Relaxed structures: NaTiSi2O6

A uniaxial stress strained NaTiSi2O6 along [100]. Positive strain is tensile. The atoms and the rest of the lattice relaxed, so that the only stress is the imposed one.

NaTiSi2O6 (C2/c), -1.5% uniaxial strain along [100], spin-polarized, relaxed in PBE (VASP):
{"group": "C2/c", "cell": {"a": 9.783, "b": 8.889, "c": 5.308, "beta": 105.76}, "sites": [["Na", "4e", 0, 0.3043, 0.75], ["O", "8f", 0.1198, 0.0854, 0.6496], ["O", "8f", 0.1352, 0.2435, 0.19], ["O", "8f", 0.1469, 0.4891, 0.4896], ["Si", "8f", 0.206, 0.4075, 0.259], ["Ti", "4e", 0, 0.0888, 0.25]]}

NaTiSi2O6 (C2/c), -0.75% uniaxial strain along [100], spin-polarized, relaxed in PBE (VASP):
{"group": "C2/c", "cell": {"a": 9.857, "b": 8.86, "c": 5.309, "beta": 105.94}, "sites": [["Na", "4e", 0, 0.3049, 0.75], ["O", "8f", 0.1199, 0.0859, 0.6499], ["O", "8f", 0.1351, 0.2432, 0.1908], ["O", "8f", 0.1481, 0.4898, 0.4885], ["Si", "8f", 0.2068, 0.4072, 0.2591], ["Ti", "4e", 0, 0.0887, 0.25]]}

NaTiSi2O6 (C2/c), +0.75% uniaxial strain along [100], spin-polarized, relaxed in PBE (VASP):
{"group": "C2/c", "cell": {"a": 10.006, "b": 8.806, "c": 5.315, "beta": 106.39}, "sites": [["Na", "4e", 0, 0.3058, 0.75], ["O", "8f", 0.12, 0.0868, 0.6505], ["O", "8f", 0.1349, 0.2426, 0.1926], ["O", "8f", 0.1504, 0.4917, 0.4855], ["Si", "8f", 0.2086, 0.4067, 0.2589], ["Ti", "4e", 0, 0.0889, 0.25]]}

NaTiSi2O6 (C2/c), +1.5% uniaxial strain along [100], spin-polarized, relaxed in PBE (VASP):
{"group": "C2/c", "cell": {"a": 10.081, "b": 8.778, "c": 5.318, "beta": 106.61}, "sites": [["Na", "4e", 0, 0.3062, 0.75], ["O", "8f", 0.12, 0.0873, 0.6508], ["O", "8f", 0.1348, 0.2423, 0.1934], ["O", "8f", 0.1517, 0.4927, 0.4839], ["Si", "8f", 0.2095, 0.4064, 0.2587], ["Ti", "4e", 0, 0.0889, 0.25]]}

NaTiSi2O6 (C2/c), +1.5% uniaxial strain along [100], other dimensions held, spin-polarized, relaxed in PBE (VASP):
{"group": "C2/c", "cell": {"a": 10.081, "b": 8.833, "c": 5.317, "beta": 106.38}, "sites": [["Na", "4e", 0, 0.306, 0.75], ["O", "8f", 0.12, 0.0864, 0.6507], ["O", "8f", 0.1349, 0.2434, 0.1949], ["O", "8f", 0.1519, 0.4931, 0.4847], ["Si", "8f", 0.2095, 0.4067, 0.2593], ["Ti", "4e", 0, 0.0896, 0.25]]}
